Monoclinic Zn2MgCdS3Se from first principles

This crystal was modelled from Pb2Cd2S3Se (Pmm2; itself made from CdS by substitution) by replacing Pb by Zn, then replacing 50% of the Cd by Mg in an ordered pattern.

Method
We optimised the atoms and lattice with plane-wave PBEsol in VASP, keeping the symmetry. For comparison we relaxed it with the hybrid HSE06 (VASP), the machine-learned potential PET-OMat-S and r2SCAN (GPAW).

Computing times, on virtual CPUs of a shared AMD EPYC server
Method | k-points | One run
PBEsol (VASP) | 7×3×5 | not given
r2SCAN (GPAW) | 7×3×5 | 4.9 min on 8 CPUs
TASK (GPAW) | 7×3×5 | 7.5 min on 2 CPUs
HSEsol (VASP) | 4×2×3 | not given
HSE06 (VASP) | 4×2×3 | not given
PET-OMat-S | n/a | under 1 s on 1 CPU
One run is the wall time to compute the 8-atom cell from scratch, at fixed geometry with those k-points, plus any analysis of its bands, orbitals and charges, which differs between methods. Semilocal runs correct the energies, forces and stresses of HSE06 (VASP) for a coarse k-mesh, and a single run's time leaves them out.

The formation energy's elemental references include the S8 molecule. The HSE06 k-mesh is coarse, which can put its gap about 0.05 eV off.

Structure
The crystal is monoclinic (Pm). Its primitive cell in POSCAR format:
Zn2MgCdS3Se
1.0
3.9659 0 0
0 7.878 -0.0069
0 -0.005 5.6674
S Se Mg Cd Zn
3 1 1 1 2
Direct
0 0.7548 0.2388
0 0.2449 0.2228
0.5 0.9925 0.7718
0.5 0.5075 0.7689
0.5 0.7598 0.4894
0.5 0.242 0.4964
0 0.9965 0.9946
0 0.5019 0.0172

Mg has 3 S at 2.43 to 2.44 and 1 Se at 2.54 Å; Cd has 3 S at 2.51 to 2.52 and 1 Se at 2.60 Å.

Properties
Property | PBEsol | HSE06 | PET-OMat-S | r2SCAN
Band gap (eV) | 1.64 | 2.77 | n/a | 2.24
Formation energy (eV/atom) | −0.860 | −1.009 | −0.881 | n/a
Volume per atom (Å³) | 22.13 | 22.68 | 23.17 | 22.40
Mean static permittivity | 8.9 | n/a | n/a | n/a
Bulk modulus (GPa) | 65 | n/a | 57 | 66
Harmonic-mean electron mass (m_e) | 0.159 | 0.193 | n/a | n/a
Mean electronic permittivity | 5.86 | n/a | n/a | n/a
Shear modulus (GPa) | 23 | n/a | 24 | 25

In PBEsol the gap is nearly direct; the valence edge is mainly Se p and S p; the conduction edge is mainly S s and Zn s.

Stability
At 0 K, PBEsol finds no imaginary vibration at the zone centre.